Relaxed structures: SiGe

In SiGe, every Si atom was replaced by Ti, Sn or Ta. Each began in the structure of SiGe, and the atoms and the lattice relaxed within its symmetry.

SiGe (P63mc), relaxed in LDA (VASP):
{"group": "P6_3mc", "cell": {"a": 3.875, "c": 6.405}, "sites": [["Ge", "2b", "1/3", "2/3", 0.563], ["Si", "2b", "1/3", "2/3", 0.937]]}

TiGe (P63/mmc), relaxed in LDA (VASP):
{"group": "P6_3/mmc", "cell": {"a": 4.344, "c": 4.959}, "sites": [["Ge", "2c", "1/3", "2/3", 0.25], ["Ti", "2d", "1/3", "2/3", 0.75]]}
